Relaxed structures: LaTi2FeO6

In LaTi2FeO6, every Ti atom was replaced by V or Ru. Each began in the structure of LaTi2FeO6, and the atoms and the lattice relaxed within its symmetry.

LaTi2FeO6 (R3), spin-polarized, relaxed in PBEsol (VASP):
{"group": "R3", "cell": {"a": 5.347, "c": 13.606}, "sites": [["Fe", "3a", 0, 0, 0.7233], ["La", "3a", 0, 0, 0.2602], ["O", "9b", 0.0012, 0.6116, 0.7711], ["O", "9b", 0.0103, 0.4425, 0.275], ["Ti", "3a", 0, 0, 0.0203], ["Ti", "3a", 0, 0, 0.5117]]}

LaTi2FeO6 (R3), spin-polarized, relaxed in OFR2 (VASP):
{"group": "R3", "cell": {"a": 5.361, "c": 13.558}, "sites": [["Fe", "3a", 0, 0, 0.7304], ["La", "3a", 0, 0, 0.2616], ["O", "9b", 0.0001, 0.6078, 0.7697], ["O", "9b", 0.0103, 0.4417, 0.2739], ["Ti", "3a", 0, 0, 0.0192], ["Ti", "3a", 0, 0, 0.5118]]}

LaRu2FeO6 (R3), spin-polarized, relaxed in r2SCAN (VASP):
{"group": "R3", "cell": {"a": 5.413, "c": 13.764}, "sites": [["Fe", "3a", 0, 0, 0.2759], ["La", "3a", 0, 0, 0.7507], ["O", "9b", 0.0028, 0.6399, 0.2317], ["O", "9b", 0.0951, 0.3578, 0.0528], ["Ru", "3a", 0, 0, 0.4859], ["Ru", "3a", 0, 0, 0.9801]]}

LaRu2FeO6 (R3), spin-polarized, relaxed in OFR2 (VASP) (doubtful):
{"group": "R3", "cell": {"a": 5.376, "c": 13.657}, "sites": [["Fe", "3a", 0, 0, 0.2756], ["La", "3a", 0, 0, 0.7505], ["O", "9b", 0.0014, 0.6409, 0.2315], ["O", "9b", 0.0963, 0.359, 0.0531], ["Ru", "3a", 0, 0, 0.487], ["Ru", "3a", 0, 0, 0.9792]]}
